Relaxed structures: CuCo4AlSe8

A uniaxial stress strained CuCo4AlSe8 along [111]. Positive strain is tensile. The atoms and the rest of the lattice relaxed, so that the only stress is the imposed one.

CuCo4AlSe8 (F-43m), -0.5% uniaxial strain along [111], relaxed in PBE (VASP):
{"group": "R3m", "cell": {"a": 7.178, "c": 17.471}, "sites": [["Al", "3a", 0, 0, 0.2495], ["Co", "3a", 0, 0, 0.6277], ["Co", "9b", 0.1704, 0.3407, 0.4574], ["Cu", "3a", 0, 0, 0.0006], ["Se", "3a", 0, 0, 0.3886], ["Se", "3a", 0, 0, 0.8606], ["Se", "9b", 0.039, 0.5195, 0.3799], ["Se", "9b", 0.1849, 0.3698, 0.2037]]}

CuCo4AlSe8 (F-43m), -1% uniaxial strain along [111], relaxed in PBE (VASP):
{"group": "R3m", "cell": {"a": 7.188, "c": 17.383}, "sites": [["Al", "3a", 0, 0, 0.751], ["Co", "3a", 0, 0, 0.3723], ["Co", "9b", 0.0074, 0.5037, 0.8759], ["Cu", "3a", 0, 0, 0.9989], ["Se", "3a", 0, 0, 0.1393], ["Se", "3a", 0, 0, 0.6115], ["Se", "9b", 0.0364, 0.5182, 0.1297], ["Se", "9b", 0.1861, 0.3723, 0.9534]]}

CuCo4AlSe8 (F-43m), -1.5% uniaxial strain along [111], relaxed in PBE (VASP):
{"group": "R3m", "cell": {"a": 7.198, "c": 17.295}, "sites": [["Al", "3a", 0, 0, 0.7515], ["Co", "3a", 0, 0, 0.3724], ["Co", "9b", 0.0074, 0.5037, 0.8759], ["Cu", "3a", 0, 0, 0.9983], ["Se", "3a", 0, 0, 0.1391], ["Se", "3a", 0, 0, 0.6116], ["Se", "9b", 0.0363, 0.5181, 0.1298], ["Se", "9b", 0.1861, 0.3722, 0.9534]]}

CuCo4AlSe8 (F-43m), -1.5% uniaxial strain along [111], other dimensions held, relaxed in PBE (VASP):
{"group": "R3m", "cell": {"a": 7.168, "c": 17.295}, "sites": [["Al", "3a", 0, 0, 0.7512], ["Co", "3a", 0, 0, 0.3724], ["Co", "9b", 0.0072, 0.5036, 0.8758], ["Cu", "3a", 0, 0, 0.9986], ["Se", "3a", 0, 0, 0.139], ["Se", "3a", 0, 0, 0.6116], ["Se", "9b", 0.0361, 0.5181, 0.1297], ["Se", "9b", 0.1859, 0.3717, 0.9535]]}
